Computed properties of AlGaSSe2 (P1)

AlGaSSe2 was derived from Ga2SSe2 (I41md) by making a 2 + 2 superlattice of Ga and Al (001) planes (on the ordered crystal's own axes), then rearranging the Al and Ga atoms into a pattern of space group P1.

Method
The geometry is from HSE06 (VASP, 450 eV cutoff). Values from r2SCAN (VASP) and the machine-learned potential PET-OMat-S follow a separate relaxation.

Computing times, on virtual CPUs of a shared AMD EPYC server
Method | k-points | One run
HSE06 (VASP) | 2×2×1 | not given
r2SCAN (VASP) | 3×3×2 | not given
rSCAN (GPAW) | 3×3×2 | 16 min on 4 CPUs
PBEsol0 (VASP) | 2×2×1 | not given
PET-OMat-S | n/a | under 1 s on 1 CPU
One run is the wall time to compute the 20-atom cell from scratch, at fixed geometry with those k-points, plus any analysis of its bands, orbitals and charges, which differs between methods. Semilocal runs correct the energies, forces and stresses of HSE06 (VASP) for a coarse k-mesh, and a single run's time leaves them out.

The formation energy's elemental references include the S8 molecule. The HSE06 k-mesh is coarse, which can put its gap about 0.1 eV off.

Structure
The crystal is triclinic (P1). Its primitive cell in fractional coordinates:
a, b, c = 7.003, 6.974, 11.282 Å; α, β, γ = 90.11°, 89.9°, 90°
S 0.5008 0.5018 0.1375
S 0.002 0.9995 0.6334
S 0.4981 0.9979 0.3902
S 0.0005 0.4993 0.887
Al 0.4991 0.7328 0.4963
Al 0.0005 0.2358 0.9947
Al 0.7641 0.5008 0.2448
Al 0.4991 0.2641 0.4957
Ga 0.2639 0.9995 0.7449
Ga 0.0004 0.7642 0.9971
Ga 0.2362 0.501 0.2471
Ga 0.7389 0.9996 0.7443
Se 0.9977 0.2472 0.2078
Se 0.5014 0.7442 0.7093
Se 0.7518 0.4985 0.458
Se 0.2546 0.0023 0.9599
Se 0.9978 0.7559 0.2121
Se 0.5014 0.2546 0.7088
Se 0.245 0.4984 0.4622
Se 0.7467 0.0024 0.9593

Properties
Property | HSE06 | r2SCAN | PET-OMat-S
Band gap (eV) | 2.98 | 2.39 | n/a
Formation energy (eV/atom) | −0.872 | −0.878 | −0.747
Volume per atom (Å³) | 27.55 | 27.45 | 28.47
Bulk modulus (GPa) | n/a | n/a | 27

In HSE06 the gap is nearly direct in this ordered cell; the valence edge is mainly Se p.

Stability
At 0 K, PET-OMat-S finds no imaginary vibration in a supercell of 80 atoms.